Relaxed structures: LiAlO2

Biaxial strain was applied to LiAlO2 in the (0001) plane. Positive strain is tensile. Indices refer to the conventional cell of the ordered crystal (R-3m). On the cubic axes of the simpler crystal in which Li and Al aren't told apart, (0001) is of the type {111}. The atoms and the rest of the lattice relaxed, so that the only stress is the imposed one.

LiAlO2 (R-3m), -2.4% biaxial strain in the (0001) plane, relaxed in PBEsol (VASP):
{"group": "R-3m", "cell": {"a": 2.736, "c": 14.272}, "sites": [["Al", "3b", 0, 0, 0.5], ["Li", "3a", 0, 0, 0], ["O", "6c", 0, 0, 0.2394]]}

LiAlO2 (R-3m), -1.2% biaxial strain in the (0001) plane, relaxed in PBEsol (VASP):
{"group": "R-3m", "cell": {"a": 2.77, "c": 14.23}, "sites": [["Al", "3b", 0, 0, 0.5], ["Li", "3a", 0, 0, 0], ["O", "6c", 0, 0, 0.2391]]}

LiAlO2 (R-3m), +1.2% biaxial strain in the (0001) plane, relaxed in PBEsol (VASP):
{"group": "R-3m", "cell": {"a": 2.837, "c": 14.145}, "sites": [["Al", "3b", 0, 0, 0.5], ["Li", "3a", 0, 0, 0], ["O", "6c", 0, 0, 0.2385]]}

LiAlO2 (R-3m), +2.4% biaxial strain in the (0001) plane, relaxed in PBEsol (VASP):
{"group": "R-3m", "cell": {"a": 2.871, "c": 14.102}, "sites": [["Al", "3b", 0, 0, 0.5], ["Li", "3a", 0, 0, 0], ["O", "6c", 0, 0, 0.2382]]}

LiAlO2 (R-3m), +2.4% biaxial strain in the (0001) plane, other dimensions held, relaxed in PBEsol (VASP):
{"group": "R-3m", "cell": {"a": 2.871, "c": 14.188}, "sites": [["Al", "3b", 0, 0, 0.5], ["Li", "3a", 0, 0, 0], ["O", "6c", 0, 0, 0.2379]]}
